Crystal record: Pb3CoNb2O9 (Cm)

The starting structure is that of MgPb3Nb2O9 (Cm), with Mg replaced by Co.

Method
VASP relaxed the atoms and the lattice in PBE+U, with PBE PAW potentials (O, Co, Nb_pv, Pb_d), a 520 eV cutoff, Gaussian smearing of 0.05 eV, U = 3.32 eV on Co d and 4×4×5 k-points along the computed cell's own vectors. r2SCAN was run once at that geometry, with no U, from the same starting spins. The spins are collinear and spin–orbit coupling is left out, so no moment has an orbital part. An atom's moment is the part within a sphere round it, so the atoms' moments needn't add up to the cell's. In a test, such moments on V to Ni lay typically 0.2 to 0.4 μB from measured ordered moments.

Computing times, on virtual CPUs of a shared server
Method | k-points | Work | Runs | Total CPU time
PBE+U (VASP) | 4×4×5 | 1 cell of 15 atoms, relaxed | 2 | 67 min
r2SCAN (VASP) | 4×4×5 | 1 cell of 15 atoms, fixed geometry | 1 | 98 min
A total includes any relaxation, mostly from another method's geometry, and further runs for band edges, spin states, other properties or references, whose cells and meshes can differ.

The PBE+U formation energy is against the pure elements, each relaxed by the same method but with no U on Co. It includes the fitted corrections of Wang et al. (2021) that the Materials Project uses: −0.687 eV for each O and −1.638 eV for each Co. In a test on known compounds, such values lay typically 0.05 eV per atom from measured enthalpies, and over 0.18 in one case of ten. It doesn't show whether the crystal is stable against other compounds.

Structure
The crystal is monoclinic (Cm). Its 15-atom cell in extended XYZ format, in Å:
15
Lattice="2.8811 -8.6608 0.0002 2.8811 8.6608 0.0002 -0.0395 0 4.2651" pbc="T T T"
O 4.304 1.599 2.213
O 1.338 -1.498 2.278
O 1.531 4.246 2.252
O 1.338 1.498 2.278
O 1.531 -4.246 2.252
O 4.304 -1.599 2.213
O 2.899 -5.751 0.07
O 2.899 5.751 0.07
O 2.687 0 4.242
Co 2.955 0 1.997
Nb 2.852 5.717 1.929
Nb 2.852 -5.717 1.929
Pb 2.871 2.465 3.927
Pb 2.871 -2.465 3.927
Pb 0.272 0 3.832

Spin moments in μB, in the same order of atoms:
PBE+U: 0.03 0.02 0.00 0.02 0.00 0.03 0.00 0.00 0.07 2.73 0.02 0.02 0.00 0.00 0.00
r2SCAN: 0.04 0.03 0.00 0.03 0.00 0.04 0.00 0.00 0.10 2.69 0.02 0.02 0.00 0.00 0.00

Results
Property | Method and value
Net spin moment of the 15-atom cell | PBE+U gives 3.00 μB, r2SCAN gives 3.00 μB
Formation energy | PBE+U gives −2.216 eV/atom
Volume | PBE+U gives 14.19 Å³ per atom

In PBE+U the state given has parallel spins, and a gap at the computed k-points. Its spins started with sizes of 4 μB on Co and 0.6 μB on Nb. The crystal was relaxed from a start with parallel spins. No other order was tried, so the true one is left open. The relaxation kept the symmetry of the atoms and their starting spins. Any distortions of under 0.02 Å were then averaged out.